Computed properties of Sn7Si2C3 (Cm)

This crystal was built from Ge7Si2C3 (Cm; itself made from Ge by substitution) by replacing Ge by Sn.

Structure relaxed by r2SCAN in the program VASP. Relaxed separately: the machine-learned potential MACE-MPA-0.

Computing times, on virtual CPUs of a shared Intel Xeon server
Method | k-points | One run
r2SCAN (VASP) | 8×8×8 | not given
r2SCAN (GPAW) | 8×8×8 | 61 min on 8 CPUs
OFR2 (VASP) | 8×8×8 | not given
MACE-MPA-0 | n/a | under 1 s on 1 CPU
One run is the wall time to compute the 12-atom cell from scratch, at fixed geometry with those k-points, plus any analysis of its bands, orbitals and charges, which differs between methods.

The formation energy's elemental references include diamond-cubic C. The density of states is a broadened average over interpolated bands, and can be 20% or more from the value at the Fermi level itself.

Formation energy (eV/atom): r2SCAN gives 0.635, MACE-MPA-0 gives 0.578
Volume per atom (Å³): r2SCAN gives 22.28, MACE-MPA-0 gives 22.48
Bulk modulus (GPa): MACE-MPA-0 gives 80
Density of states within 0.4 eV of E_F (states/eV per atom): r2SCAN gives 0.13

It has no band gap in r2SCAN.

At 0 K, MACE-MPA-0 finds no imaginary vibration in a supercell of 48 atoms. In r2SCAN it is unstable against its elements.

The crystal is monoclinic (Cm). Its primitive cell in extended XYZ format, in Å:
12
Lattice="0 -3.9225 0 -6.5913 1.9613 0.0239 -1.7609 1.9613 -10.3356" pbc="T T T"
C -7.096 0 -3.669
C -4.202 1.961 -5.133
C -4.818 0 -8.338
Si -1.248 0 -6.746
Si -3.459 0 -1.78
Sn -0.08 0 -0.021
Sn -6.023 0 -1.787
Sn -6.404 1.961 -4.624
Sn -3.811 0 -6.318
Sn -6.978 0 -8.034
Sn -4.454 1.961 -9.501
Sn -2.75 -1.961 -3.329